Relaxed structures: Ag

One point defect at a time was put into pure Ag: Ag vacancy; C interstitial; N interstitial. The perfect cell has 27 atoms. Its lattice was held, and the atoms relaxed.

A neutral Ag vacancy in Ag (Fm-3m), 27-atom cell, relaxed in PBE (Quantum ESPRESSO):
{"group": "Fm-3m", "cell": {"a": 12.448}, "sites": [["Ag", "24e", 0, 0, 0.3325], ["Ag", "32f", 0.1668, 0.1668, 0.3332], ["Ag", "48h", 0, 0.1648, 0.1648]]}

A neutral C interstitial in Ag (Fm-3m), 27-atom cell, relaxed in PBE (Quantum ESPRESSO):
{"group": "Fm-3m", "cell": {"a": 12.448}, "sites": [["Ag", "4a", 0, 0, 0], ["Ag", "24e", 0, 0, 0.3256], ["Ag", "32f", 0.1675, 0.1675, 0.3325], ["Ag", "48h", 0, 0.1663, 0.1663], ["C", "4b", 0, 0, 0.5]]}

A neutral N interstitial in Ag (Fm-3m), 27-atom cell, relaxed in PBE (Quantum ESPRESSO):
{"group": "Fm-3m", "cell": {"a": 12.448}, "sites": [["Ag", "4a", 0, 0, 0], ["Ag", "24e", 0, 0, 0.3231], ["Ag", "32f", 0.1673, 0.1673, 0.3327], ["Ag", "48h", 0, 0.1664, 0.1664], ["N", "4b", 0, 0, 0.5]]}
